Monoclinic MgGeZn2O4 from first principles

This crystal was built from CdZnO2 (Pmc21; itself made from ZnO by substitution) by making a 1 + 1 superlattice of Cd and Mg (001) planes (on the ordered crystal's own axes), then replacing Cd by Ge.

The geometry is from PBEsol (VASP, 520 eV cutoff) under symmetry constraints. Values from the machine-learned potential MACE-MPA-0 follow a separate relaxation.

Computing times, on virtual CPUs of a shared server
Method | k-points | One run
PBEsol (VASP) | 7×11×6 | 3.6 min on 2 CPUs
MACE-MPA-0 | n/a | under 1 s on 1 CPU
One run is the wall time to compute the 8-atom cell from scratch, at fixed geometry with those k-points, plus any analysis of its bands, orbitals and charges, which differs between methods.

An atom moved by 0.8 Å as the cell relaxed, so its bonds may not be those that it was built with.

Method | Band gap (eV) | Formation energy (eV/atom) | Volume per atom (Å³)
PBEsol | 1.59 | −1.622 | 12.65
MACE-MPA-0 | n/a | −1.679 | 13.69

In PBEsol the gap is indirect; the valence edge is mainly O p and Ge s.

At 0 K, MACE-MPA-0 finds almost no stiffness against one strain.

{"space_group": "Pm (No. 6)", "abc_angstrom": [5.327, 3.288, 5.804], "angles": [90, 95.32, 90], "sites": [["O", "1b", 0.1499, 0.5, 0.1893], ["O", "1a", 0.6793, 0, 0.2749], ["O", "1a", 0.939, 0, 0.6842], ["O", "1b", 0.5979, 0.5, 0.8311], ["Zn", "1b", 0.5156, 0.5, 0.158], ["Zn", "1b", 0.9853, 0.5, 0.8797], ["Mg", "1a", 0.049, 0, 0.356], ["Ge", "1a", 0.5627, 0, 0.6268]]}

Mg has 4 O at 1.98 to 2.04 Å; Zn has 4 O at 1.92 to 2.06 Å; Ge has 4 O at 2.00 to 2.19 Å.